Relaxed structures: TiB2

Superlattices of TiB2 and AlB2 were built with (0001) interfaces. Each has n planes of Ti and then n of Al, and n was varied. Each stands free: its atoms and lattice relaxed, so the two kinds of layer share one in-plane lattice. The two pure crystals are given unstrained, in the same structure.

TiB2 (P6/mmm), relaxed in AM05 (VASP):
{"group": "P6/mmm", "cell": {"a": 3.018, "c": 3.176}, "sites": [["B", "2d", "1/3", "2/3", 0.5], ["Ti", "1a", 0, 0, 0]]}

TiAlB4 (P6/mmm), 1 + 1 superlattice, relaxed in PBEsol (GPAW):
{"group": "P6/mmm", "cell": {"a": 2.987, "c": 6.565}, "sites": [["Al", "1a", 0, 0, 0], ["B", "4h", "1/3", "2/3", 0.2486], ["Ti", "1b", 0, 0, 0.5]]}

TiAlB4 (P6/mmm), 1 + 1 superlattice, relaxed in AM05 (VASP):
{"group": "P6/mmm", "cell": {"a": 2.986, "c": 6.539}, "sites": [["Al", "1a", 0, 0, 0], ["B", "4h", "1/3", "2/3", 0.2488], ["Ti", "1b", 0, 0, 0.5]]}

TiAlB4 (P6/mmm), 2 + 2 superlattice, relaxed in r2SCAN (VASP):
{"group": "P6/mmm", "cell": {"a": 3.002, "c": 13.062}, "sites": [["Al", "2e", 0, 0, 0.1261], ["B", "2c", "1/3", "2/3", 0], ["B", "2d", "1/3", "2/3", 0.5], ["B", "4h", "1/3", "2/3", 0.248], ["Ti", "2e", 0, 0, 0.3784]]}

TiAlB4 (P6/mmm), 2 + 2 superlattice, relaxed in PBEsol (GPAW):
{"group": "P6/mmm", "cell": {"a": 3.001, "c": 12.998}, "sites": [["Al", "2e", 0, 0, 0.1267], ["B", "2c", "1/3", "2/3", 0], ["B", "2d", "1/3", "2/3", 0.5], ["B", "4h", "1/3", "2/3", 0.2504], ["Ti", "2e", 0, 0, 0.3791]]}

TiAlB4 (P6/mmm), 2 + 2 superlattice, relaxed in AM05 (VASP):
{"group": "P6/mmm", "cell": {"a": 2.999, "c": 12.946}, "sites": [["Al", "2e", 0, 0, 0.1268], ["B", "2c", "1/3", "2/3", 0], ["B", "2d", "1/3", "2/3", 0.5], ["B", "4h", "1/3", "2/3", 0.2506], ["Ti", "2e", 0, 0, 0.3791]]}

AlB2 (P6/mmm), relaxed in r2SCAN (VASP):
{"group": "P6/mmm", "cell": {"a": 2.994, "c": 3.258}, "sites": [["Al", "1a", 0, 0, 0], ["B", "2d", "1/3", "2/3", 0.5]]}

AlB2 (P6/mmm), relaxed in AM05 (VASP):
{"group": "P6/mmm", "cell": {"a": 2.998, "c": 3.252}, "sites": [["Al", "1a", 0, 0, 0], ["B", "2d", "1/3", "2/3", 0.5]]}
